Tetragonal MgIn2SiO6 from first principles

The starting structure is that of LaAlO3 (I4/mcm), with La replaced by In and Al replaced by equal parts of Mg and Si in one ordered arrangement.

The geometry is from LDA (420 eV cutoff) under symmetry constraints. Single-point runs followed with the hybrid HSE06 and r2SCAN. Values from the machine-learned potential MACE-MPA-0 follow a separate relaxation.

Computing times, on virtual CPUs of a shared Intel Xeon (Granite Rapids) server
Method | k-points | One run
LDA | 8×8×8 | 73 s on 1 CPU
r2SCAN | 8×8×8 | 54 s on 1 CPU
HSE06 | 4×4×4 | 2.3 min on 1 CPU
MACE-MPA-0 | n/a | under 1 s on 1 CPU
One run is the wall time to compute the 10-atom cell from scratch, at fixed geometry with those k-points, plus any analysis of its bands, orbitals and charges, which differs between methods.

A machine-learned potential finds that this structure, once disturbed, distorts and gains at least 148 meV per atom.

data_MgIn2SiO6
_symmetry_space_group_name_H-M 'I4/m'
_symmetry_Int_Tables_number 87
_cell_length_a 5.221
_cell_length_b 5.221
_cell_length_c 7.143
_cell_angle_alpha 90
_cell_angle_beta 90
_cell_angle_gamma 90
loop_
_atom_site_label
_atom_site_fract_x
_atom_site_fract_y
_atom_site_fract_z
O1 0.1895 0.3456 0
O2 0 0 0.2632
Mg1 0 0 0
Si1 0 0 0.5
In1 0 0.5 0.25

Mg has 6 O at 1.88 to 2.06 Å; In has 4 O at 2.19 Å; Si has 6 O at 1.69 to 1.81 Å.

At 0 K, MACE-MPA-0 finds it unstable, with imaginary vibration at the zone centre (down to 263i cm⁻¹).

Property | Method and value
Band gap (eV) | LDA gives 0.92, HSE06 gives 2.30, r2SCAN gives 1.47
Formation energy (eV/atom) | LDA gives −2.304, MACE-MPA-0 gives −2.100
Volume per atom (Å³) | LDA gives 9.73, MACE-MPA-0 gives 10.47
Harmonic-mean electron mass (m_e) | LDA gives 0.238, r2SCAN gives 0.256

In LDA the gap is direct; the valence edge is mainly O p; the conduction edge is mainly In s, O p and O s.